Relaxed structures: Fe2TiO5

Biaxial strain was applied to Fe2TiO5 in the (100) plane. Positive strain is tensile. The atoms and the rest of the lattice relaxed, so that the only stress is the imposed one.

Fe2TiO5 (Cmcm), spin-polarized, relaxed in PBEsol (VASP):
{"group": "Cmcm", "cell": {"a": 3.713, "b": 9.867, "c": 9.827}, "sites": [["Fe", "8f", 0, 0.1363, 0.0637], ["O", "4c", 0, 0.2475, 0.25], ["O", "8f", 0, 0.0483, 0.619], ["O", "8f", 0, 0.3063, 0.5773], ["Ti", "4c", 0, 0.1864, 0.75]]}

Fe2TiO5 (Cmcm), -1.5% biaxial strain in the (100) plane, spin-polarized, relaxed in PBEsol (VASP):
{"group": "Cmcm", "cell": {"a": 3.771, "b": 9.719, "c": 9.679}, "sites": [["Fe", "8f", 0, 0.1379, 0.0647], ["O", "4c", 0, 0.2468, 0.25], ["O", "8f", 0, 0.0489, 0.6193], ["O", "8f", 0, 0.3091, 0.5762], ["Ti", "4c", 0, 0.1899, 0.75]]}

Fe2TiO5 (Cmcm), +1.5% biaxial strain in the (100) plane, spin-polarized, relaxed in PBEsol (VASP):
{"group": "Cmc2_1", "cell": {"a": 3.657, "b": 10.015, "c": 9.974}, "sites": [["Fe", "4a", 0, 0.1349, 0.062], ["Fe", "4a", 0, 0.1349, 0.4379], ["O", "4a", 0, 0.0476, 0.8814], ["O", "4a", 0, 0.0476, 0.6186], ["O", "4a", 0, 0.2496, 0.25], ["O", "4a", 0, 0.3036, 0.9219], ["O", "4a", 0, 0.3037, 0.5783], ["Ti", "4a", 0, 0.1829, 0.75]]}

Fe2TiO5 (Cmcm), +3% biaxial strain in the (100) plane, spin-polarized, relaxed in PBEsol (VASP):
{"group": "Cmc2_1", "cell": {"a": 3.601, "b": 10.163, "c": 10.122}, "sites": [["Fe", "4a", 0, 0.1335, 0.0593], ["Fe", "4a", 0, 0.1336, 0.4404], ["O", "4a", 0, 0.0466, 0.8818], ["O", "4a", 0, 0.0468, 0.618], ["O", "4a", 0, 0.2535, 0.2502], ["O", "4a", 0, 0.3014, 0.9212], ["O", "4a", 0, 0.3019, 0.5793], ["Ti", "4a", 0, 0.1791, 0.7499]]}

Fe2TiO5 (Cmcm), +3% biaxial strain in the (100) plane, other dimensions held, spin-polarized, relaxed in PBEsol (VASP):
{"group": "Cmc2_1", "cell": {"a": 3.713, "b": 10.163, "c": 10.122}, "sites": [["Fe", "4a", 0, 0.136, 0.0606], ["Fe", "4a", 0, 0.136, 0.4392], ["O", "4a", 0, 0.0466, 0.8822], ["O", "4a", 0, 0.0467, 0.6177], ["O", "4a", 0, 0.2553, 0.2501], ["O", "4a", 0, 0.3015, 0.9206], ["O", "4a", 0, 0.3017, 0.5796], ["Ti", "4a", 0, 0.18, 0.7499]]}
